Crystal record: Li2HfTeO6 (R3)

Li2HfTeO6 was derived from Li2ZrTeO6 (R3) by replacing Zr by Hf.

r2SCAN: meta-GGA DFT (VASP), gave the structure
G0W0@PBE: many-body GW (VASP), at the r2SCAN geometry

Computing times, on virtual CPUs of a shared Intel Xeon server
Method | k-points | One run
r2SCAN (VASP) | 6×6×6 | 4 min on 1 CPU
revTPSS (VASP) | 6×6×6 | 5 min on 2 CPUs
HSE06 (VASP) | 4×4×4 | 8.9 min on 8 CPUs
G0W0@PBE (VASP) | 3×3×3 | 9 min on 16 CPUs
One run is the wall time to compute the 10-atom cell from scratch, at fixed geometry with those k-points, plus any analysis of its bands, orbitals and charges, which differs between methods.

The G0W0@PBE k-mesh misses a band edge, which was reached by a step of 0.47 eV along the r2SCAN bands. Spin-orbit coupling is left out of the properties listed below, though the crystal holds Te.

The crystal is trigonal (R3). Its primitive cell in POSCAR format:
Li2HfTeO6
1.0
2.5699 1.4838 4.5931
-2.5699 1.4838 4.5931
0 -2.9675 4.5931
Li O Hf Te
2 6 1 1
Direct
0.2771 0.2771 0.2771
0.787 0.787 0.787
0.2406 0.6089 0.862
0.3872 0.1254 0.718
0.718 0.3872 0.1254
0.1254 0.718 0.3872
0.6089 0.862 0.2406
0.862 0.2406 0.6089
0.9999 0.9999 0.9999
0.4959 0.4959 0.4959

At 0 K, the machine-learned potential MACE-MPA-0+D3(BJ) finds no imaginary vibration in a supercell of 80 atoms.

Band gap (eV): r2SCAN gives 3.97, G0W0@PBE gives 5.63
Formation energy (eV/atom): r2SCAN gives −2.421
Volume per atom (Å³): r2SCAN gives 10.51
Harmonic-mean electron mass (m_e): r2SCAN gives 0.767

In r2SCAN the gap is indirect; the valence edge is mainly O p; the conduction edge is mainly O p, Hf d and Te s.

The measured lattice constant a is 5.1615 Å at 295 K (Wang et al., 2022; one of 2 reports), while r2SCAN gives 5.140 Å. The measured lattice constant c is 13.782 Å (Choisnet et al., 1988; one of 2 reports), while r2SCAN gives 13.779 Å. The measured volume per atom is 10.61 Å³ (Choisnet et al., 1988), while r2SCAN gives 10.51 Å³. The measured band gap is 3.98 eV (quoted by Wang et al., 2022; one of 2 reports), while G0W0@PBE gives 5.63 eV.